Relaxed structures: Sb4S3Se2Te

A uniaxial stress strained Sb4S3Se2Te along [1-100]. Positive strain is tensile. Indices refer to the conventional cell of the ordered crystal (P3m1). The atoms and the rest of the lattice relaxed, so that the only stress is the imposed one.

Sb4S3Se2Te (P3m1), relaxed in HSE06+D3 (VASP):
{"group": "P3m1", "cell": {"a": 3.974, "c": 19.655}, "sites": [["S", "1a", 0, 0, 0.4877], ["S", "1b", "1/3", "2/3", 0.1741], ["S", "1c", "2/3", "1/3", 0.3308], ["Sb", "1b", "1/3", "2/3", 0.3992], ["Sb", "1b", "1/3", "2/3", 0.9139], ["Sb", "1c", "2/3", "1/3", 0.1059], ["Sb", "1c", "2/3", "1/3", 0.5764], ["Se", "1a", 0, 0, 0.0093], ["Se", "1c", "2/3", "1/3", 0.8346], ["Te", "1b", "1/3", "2/3", 0.6682]]}

Sb4S3Se2Te (P3m1), relaxed in rev-vdW-DF2 (Quantum ESPRESSO):
{"group": "P3m1", "cell": {"a": 4.022, "c": 19.453}, "sites": [["S", "1a", 0, 0, 0.8209], ["S", "1b", "1/3", "2/3", 0.6739], ["S", "1c", "2/3", "1/3", 0.5128], ["Sb", "1a", 0, 0, 0.0874], ["Sb", "1a", 0, 0, 0.6033], ["Sb", "1b", "1/3", "2/3", 0.4224], ["Sb", "1b", "1/3", "2/3", 0.8914], ["Se", "1b", "1/3", "2/3", 0.1697], ["Se", "1c", "2/3", "1/3", 0.9902], ["Te", "1a", 0, 0, 0.328]]}

Sb4S3Se2Te (P3m1), relaxed in r2SCAN+D3(BJ) (VASP):
{"group": "P3m1", "cell": {"a": 3.991, "c": 19.426}, "sites": [["S", "1a", 0, 0, 0.822], ["S", "1b", "1/3", "2/3", 0.673], ["S", "1c", "2/3", "1/3", 0.5137], ["Sb", "1a", 0, 0, 0.0861], ["Sb", "1a", 0, 0, 0.6033], ["Sb", "1b", "1/3", "2/3", 0.4237], ["Sb", "1b", "1/3", "2/3", 0.8915], ["Se", "1b", "1/3", "2/3", 0.1672], ["Se", "1c", "2/3", "1/3", 0.9895], ["Te", "1a", 0, 0, 0.3301]]}

Sb4S3Se2Te (P3m1), relaxed in BEEF-vdW (VASP):
{"group": "P3m1", "cell": {"a": 4.063, "c": 20.417}, "sites": [["S", "1a", 0, 0, 0.829], ["S", "1b", "1/3", "2/3", 0.6661], ["S", "1c", "2/3", "1/3", 0.5121], ["Sb", "1a", 0, 0, 0.0847], ["Sb", "1a", 0, 0, 0.5995], ["Sb", "1b", "1/3", "2/3", 0.4249], ["Sb", "1b", "1/3", "2/3", 0.8955], ["Se", "1b", "1/3", "2/3", 0.1624], ["Se", "1c", "2/3", "1/3", 0.9908], ["Te", "1a", 0, 0, 0.335]]}

Sb4S3Se2Te (P3m1), relaxed in LDA (GPAW):
{"group": "P3m1", "cell": {"a": 3.945, "c": 18.89}, "sites": [["S", "1a", 0, 0, 0.8194], ["S", "1b", "1/3", "2/3", 0.5126], ["S", "1c", "2/3", "1/3", 0.6752], ["Sb", "1a", 0, 0, 0.0883], ["Sb", "1a", 0, 0, 0.6035], ["Sb", "1c", "2/3", "1/3", 0.4218], ["Sb", "1c", "2/3", "1/3", 0.891], ["Se", "1b", "1/3", "2/3", 0.9904], ["Se", "1c", "2/3", "1/3", 0.1722], ["Te", "1a", 0, 0, 0.3257]]}

Sb4S3Se2Te (P3m1), -1.5% uniaxial strain along [1-100], relaxed in HSE06+D3 (VASP):
{"group": "Cm", "cell": {"a": 6.782, "b": 3.994, "c": 19.751, "beta": 90.05}, "sites": [["S", "2a", 0.0014, 0, 0.488], ["S", "2a", 0.1711, 0.5, 0.1739], ["S", "2a", 0.3293, 0, 0.3309], ["Sb", "2a", 0.1598, 0.5, 0.3995], ["Sb", "2a", 0.1634, 0.5, 0.9137], ["Sb", "2a", 0.3359, 0, 0.5768], ["Sb", "2a", 0.3397, 0, 0.1054], ["Se", "2a", 0.3271, 0, 0.8343], ["Se", "2a", 0.4993, 0.5, 0.009], ["Te", "2a", 0.173, 0.5, 0.6685]]}

Sb4S3Se2Te (P3m1), -1.5% uniaxial strain along [1-100], relaxed in rev-vdW-DF2 (Quantum ESPRESSO):
{"group": "Cm", "cell": {"a": 6.861, "b": 4.04, "c": 19.546, "beta": 90.05}, "sites": [["S", "2a", 0.0004, 0, 0.5127], ["S", "2a", 0.1707, 0.5, 0.8209], ["S", "2a", 0.3297, 0, 0.674], ["Sb", "2a", 0.1623, 0.5, 0.6031], ["Sb", "2a", 0.1641, 0.5, 0.0876], ["Sb", "2a", 0.335, 0, 0.4221], ["Sb", "2a", 0.338, 0, 0.8916], ["Se", "2a", 0.3287, 0, 0.1699], ["Se", "2a", 0.4999, 0.5, 0.9904], ["Te", "2a", 0.1711, 0.5, 0.3277]]}

Sb4S3Se2Te (P3m1), -1.5% uniaxial strain along [1-100], relaxed in r2SCAN+D3(BJ) (VASP):
{"group": "Cm", "cell": {"a": 6.809, "b": 4.01, "c": 19.51, "beta": 90.07}, "sites": [["S", "2a", 0.0008, 0, 0.5136], ["S", "2a", 0.1703, 0.5, 0.8219], ["S", "2a", 0.3301, 0, 0.6731], ["Sb", "2a", 0.1615, 0.5, 0.6032], ["Sb", "2a", 0.1641, 0.5, 0.0862], ["Sb", "2a", 0.3351, 0, 0.4234], ["Sb", "2a", 0.3385, 0, 0.8918], ["Se", "2a", 0.3286, 0, 0.1674], ["Se", "2a", 0.4996, 0.5, 0.9897], ["Te", "2a", 0.1713, 0.5, 0.3298]]}

Sb4S3Se2Te (P3m1), -1.5% uniaxial strain along [1-100], relaxed in BEEF-vdW (VASP):
{"group": "Cm", "cell": {"a": 6.932, "b": 4.083, "c": 20.468, "beta": 90.11}, "sites": [["S", "2a", 0.0024, 0, 0.4884], ["S", "2a", 0.1707, 0.5, 0.171], ["S", "2a", 0.3298, 0, 0.3339], ["Sb", "2a", 0.1601, 0.5, 0.4009], ["Sb", "2a", 0.1627, 0.5, 0.9147], ["Sb", "2a", 0.3366, 0, 0.5758], ["Sb", "2a", 0.3396, 0, 0.1041], ["Se", "2a", 0.3259, 0, 0.8367], ["Se", "2a", 0.4983, 0.5, 0.0087], ["Te", "2a", 0.174, 0.5, 0.6658]]}

Sb4S3Se2Te (P3m1), -0.75% uniaxial strain along [1-100], relaxed in HSE06+D3 (VASP):
{"group": "Cm", "cell": {"a": 6.834, "b": 3.984, "c": 19.702, "beta": 90.05}, "sites": [["S", "2a", 0.0006, 0, 0.5121], ["S", "2a", 0.1685, 0.5, 0.8261], ["S", "2a", 0.3318, 0, 0.6691], ["Sb", "2a", 0.1629, 0.5, 0.6006], ["Sb", "2a", 0.1657, 0.5, 0.0863], ["Sb", "2a", 0.334, 0, 0.4233], ["Sb", "2a", 0.3366, 0, 0.8944], ["Se", "2a", 0.3311, 0, 0.1656], ["Se", "2a", 0.4998, 0.5, 0.9909], ["Te", "2a", 0.1689, 0.5, 0.3316]]}

Sb4S3Se2Te (P3m1), -0.75% uniaxial strain along [1-100], relaxed in rev-vdW-DF2 (Quantum ESPRESSO):
{"group": "Cm", "cell": {"a": 6.913, "b": 4.031, "c": 19.498, "beta": 90.04}, "sites": [["S", "2a", 0.0003, 0, 0.5128], ["S", "2a", 0.1685, 0.5, 0.8209], ["S", "2a", 0.3317, 0, 0.674], ["Sb", "2a", 0.1645, 0.5, 0.6032], ["Sb", "2a", 0.1655, 0.5, 0.0875], ["Sb", "2a", 0.3341, 0, 0.4223], ["Sb", "2a", 0.3356, 0, 0.8915], ["Se", "2a", 0.3312, 0, 0.1698], ["Se", "2a", 0.4999, 0.5, 0.9903], ["Te", "2a", 0.1687, 0.5, 0.3278]]}

Sb4S3Se2Te (P3m1), -0.75% uniaxial strain along [1-100], relaxed in r2SCAN+D3(BJ) (VASP):
{"group": "Cm", "cell": {"a": 6.861, "b": 4.0, "c": 19.469, "beta": 90.04}, "sites": [["S", "2a", 0.0004, 0, 0.5136], ["S", "2a", 0.1685, 0.5, 0.822], ["S", "2a", 0.3318, 0, 0.673], ["Sb", "2a", 0.1638, 0.5, 0.6032], ["Sb", "2a", 0.1655, 0.5, 0.0862], ["Sb", "2a", 0.3342, 0, 0.4235], ["Sb", "2a", 0.3361, 0, 0.8916], ["Se", "2a", 0.3311, 0, 0.1673], ["Se", "2a", 0.4998, 0.5, 0.9896], ["Te", "2a", 0.1689, 0.5, 0.3299]]}

Sb4S3Se2Te (P3m1), -0.75% uniaxial strain along [1-100], relaxed in BEEF-vdW (VASP):
{"group": "Cm", "cell": {"a": 6.985, "b": 4.073, "c": 20.463, "beta": 90.01}, "sites": [["S", "2a", 0.1684, 0.5, 0.3338], ["S", "2a", 0.3314, 0, 0.1711], ["S", "2a", 0.4992, 0.5, 0.488], ["Sb", "2a", 0.1628, 0.5, 0.1044], ["Sb", "2a", 0.166, 0.5, 0.5751], ["Sb", "2a", 0.3343, 0, 0.9153], ["Sb", "2a", 0.3375, 0, 0.4006], ["Se", "2a", 0.0004, 0, 0.0092], ["Se", "2a", 0.1693, 0.5, 0.8375], ["Te", "2a", 0.3308, 0, 0.665]]}

Sb4S3Se2Te (P3m1), +0.75% uniaxial strain along [1-100], relaxed in HSE06+D3 (VASP):
{"group": "Cm", "cell": {"a": 6.937, "b": 3.964, "c": 19.623, "beta": 90.03}, "sites": [["S", "2a", 0.0015, 0, 0.5122], ["S", "2a", 0.1654, 0.5, 0.6691], ["S", "2a", 0.3349, 0, 0.8261], ["Sb", "2a", 0.1677, 0.5, 0.4237], ["Sb", "2a", 0.171, 0.5, 0.8941], ["Sb", "2a", 0.3276, 0, 0.6008], ["Sb", "2a", 0.3324, 0, 0.0861], ["Se", "2a", 0.1637, 0.5, 0.1653], ["Se", "2a", 0.4993, 0.5, 0.9907], ["Te", "2a", 0.3366, 0, 0.3319]]}

Sb4S3Se2Te (P3m1), +0.75% uniaxial strain along [1-100], relaxed in BEEF-vdW (VASP):
{"group": "Cm", "cell": {"a": 7.09, "b": 4.052, "c": 20.372, "beta": 90.0}, "sites": [["S", "2a", 0.0025, 0, 0.5119], ["S", "2a", 0.1657, 0.5, 0.666], ["S", "2a", 0.3344, 0, 0.8291], ["Sb", "2a", 0.1677, 0.5, 0.4248], ["Sb", "2a", 0.1719, 0.5, 0.8955], ["Sb", "2a", 0.3266, 0, 0.5995], ["Sb", "2a", 0.3327, 0, 0.0848], ["Se", "2a", 0.163, 0.5, 0.1625], ["Se", "2a", 0.4983, 0.5, 0.9909], ["Te", "2a", 0.3372, 0, 0.3349]]}

Sb4S3Se2Te (P3m1), +1.5% uniaxial strain along [1-100], relaxed in HSE06+D3 (VASP):
{"group": "Cm", "cell": {"a": 6.988, "b": 3.953, "c": 19.599, "beta": 90.09}, "sites": [["S", "2a", 0.003, 0, 0.5121], ["S", "2a", 0.1639, 0.5, 0.6689], ["S", "2a", 0.3364, 0, 0.8263], ["Sb", "2a", 0.1675, 0.5, 0.4237], ["Sb", "2a", 0.178, 0.5, 0.8942], ["Sb", "2a", 0.3184, 0, 0.6007], ["Sb", "2a", 0.3334, 0, 0.0861], ["Se", "2a", 0.1614, 0.5, 0.1652], ["Se", "2a", 0.4987, 0.5, 0.9908], ["Te", "2a", 0.3392, 0, 0.332]]}

Sb4S3Se2Te (P3m1), +1.5% uniaxial strain along [1-100], relaxed in rev-vdW-DF2 (Quantum ESPRESSO):
{"group": "Cm", "cell": {"a": 7.07, "b": 4.005, "c": 19.356, "beta": 90.04}, "sites": [["S", "2a", 0.001, 0, 0.5129], ["S", "2a", 0.1637, 0.5, 0.6739], ["S", "2a", 0.3367, 0, 0.8209], ["Sb", "2a", 0.1681, 0.5, 0.4226], ["Sb", "2a", 0.1721, 0.5, 0.8912], ["Sb", "2a", 0.3278, 0, 0.6035], ["Sb", "2a", 0.3313, 0, 0.0873], ["Se", "2a", 0.162, 0.5, 0.1695], ["Se", "2a", 0.4995, 0.5, 0.9901], ["Te", "2a", 0.3378, 0, 0.3281]]}

Sb4S3Se2Te (P3m1), +1.5% uniaxial strain along [1-100], relaxed in r2SCAN+D3(BJ) (VASP):
{"group": "Cm", "cell": {"a": 7.017, "b": 3.973, "c": 19.333, "beta": 90.1}, "sites": [["S", "2a", 0.0014, 0, 0.5138], ["S", "2a", 0.1641, 0.5, 0.6729], ["S", "2a", 0.3364, 0, 0.822], ["Sb", "2a", 0.1677, 0.5, 0.4239], ["Sb", "2a", 0.1737, 0.5, 0.8913], ["Sb", "2a", 0.3253, 0, 0.6035], ["Sb", "2a", 0.332, 0, 0.086], ["Se", "2a", 0.1623, 0.5, 0.167], ["Se", "2a", 0.4994, 0.5, 0.9894], ["Te", "2a", 0.3377, 0, 0.3303]]}

Sb4S3Se2Te (P3m1), +1.5% uniaxial strain along [1-100], relaxed in BEEF-vdW (VASP):
{"group": "Cm", "cell": {"a": 7.143, "b": 4.04, "c": 20.302, "beta": 90.08}, "sites": [["S", "2a", 0.0043, 0, 0.5115], ["S", "2a", 0.164, 0.5, 0.6661], ["S", "2a", 0.3359, 0, 0.8291], ["Sb", "2a", 0.1665, 0.5, 0.4243], ["Sb", "2a", 0.1804, 0.5, 0.8956], ["Sb", "2a", 0.316, 0, 0.5994], ["Sb", "2a", 0.3351, 0, 0.0853], ["Se", "2a", 0.1611, 0.5, 0.1631], ["Se", "2a", 0.4975, 0.5, 0.9913], ["Te", "2a", 0.3391, 0, 0.3343]]}

Sb4S3Se2Te (P3m1), +1.5% uniaxial strain along [1-100], other dimensions held, relaxed in HSE06+D3 (VASP):
{"group": "Cm", "cell": {"a": 6.988, "b": 3.975, "c": 19.657, "beta": 90.0}, "sites": [["S", "2a", 0.0032, 0, 0.5121], ["S", "2a", 0.1649, 0.5, 0.6681], ["S", "2a", 0.3354, 0, 0.8271], ["Sb", "2a", 0.1681, 0.5, 0.4241], ["Sb", "2a", 0.175, 0.5, 0.8946], ["Sb", "2a", 0.3217, 0, 0.6004], ["Sb", "2a", 0.3327, 0, 0.0857], ["Se", "2a", 0.1616, 0.5, 0.1643], ["Se", "2a", 0.4983, 0.5, 0.9908], ["Te", "2a", 0.3391, 0, 0.3329]]}

Sb4S3Se2Te (P3m1), +1.5% uniaxial strain along [1-100], other dimensions held, relaxed in rev-vdW-DF2 (Quantum ESPRESSO):
{"group": "Cm", "cell": {"a": 7.07, "b": 4.022, "c": 19.455, "beta": 90.0}, "sites": [["S", "2a", 0.0008, 0, 0.4871], ["S", "2a", 0.1641, 0.5, 0.327], ["S", "2a", 0.3363, 0, 0.1782], ["Sb", "2a", 0.1678, 0.5, 0.577], ["Sb", "2a", 0.1711, 0.5, 0.1084], ["Sb", "2a", 0.3287, 0, 0.397], ["Sb", "2a", 0.3317, 0, 0.9131], ["Se", "2a", 0.1628, 0.5, 0.8315], ["Se", "2a", 0.4996, 0.5, 0.0098], ["Te", "2a", 0.3371, 0, 0.6709]]}

Sb4S3Se2Te (P3m1), +1.5% uniaxial strain along [1-100], other dimensions held, relaxed in r2SCAN+D3(BJ) (VASP):
{"group": "Cm", "cell": {"a": 7.017, "b": 3.991, "c": 19.422, "beta": 90.0}, "sites": [["S", "2a", 0.0016, 0, 0.4862], ["S", "2a", 0.1645, 0.5, 0.3278], ["S", "2a", 0.3358, 0, 0.1772], ["Sb", "2a", 0.1678, 0.5, 0.5757], ["Sb", "2a", 0.1728, 0.5, 0.1083], ["Sb", "2a", 0.3263, 0, 0.3969], ["Sb", "2a", 0.3321, 0, 0.9145], ["Se", "2a", 0.1624, 0.5, 0.834], ["Se", "2a", 0.4992, 0.5, 0.0106], ["Te", "2a", 0.3376, 0, 0.6688]]}

Sb4S3Se2Te (P3m1), +1.5% uniaxial strain along [1-100], other dimensions held, relaxed in BEEF-vdW (VASP):
{"group": "Cm", "cell": {"a": 7.143, "b": 4.063, "c": 20.4, "beta": 90.0}, "sites": [["S", "2a", 0.0045, 0, 0.4876], ["S", "2a", 0.165, 0.5, 0.3342], ["S", "2a", 0.3347, 0, 0.1706], ["Sb", "2a", 0.1671, 0.5, 0.5743], ["Sb", "2a", 0.178, 0.5, 0.1047], ["Sb", "2a", 0.3188, 0, 0.4003], ["Sb", "2a", 0.3346, 0, 0.9162], ["Se", "2a", 0.1612, 0.5, 0.839], ["Se", "2a", 0.497, 0.5, 0.0096], ["Te", "2a", 0.339, 0, 0.6636]]}
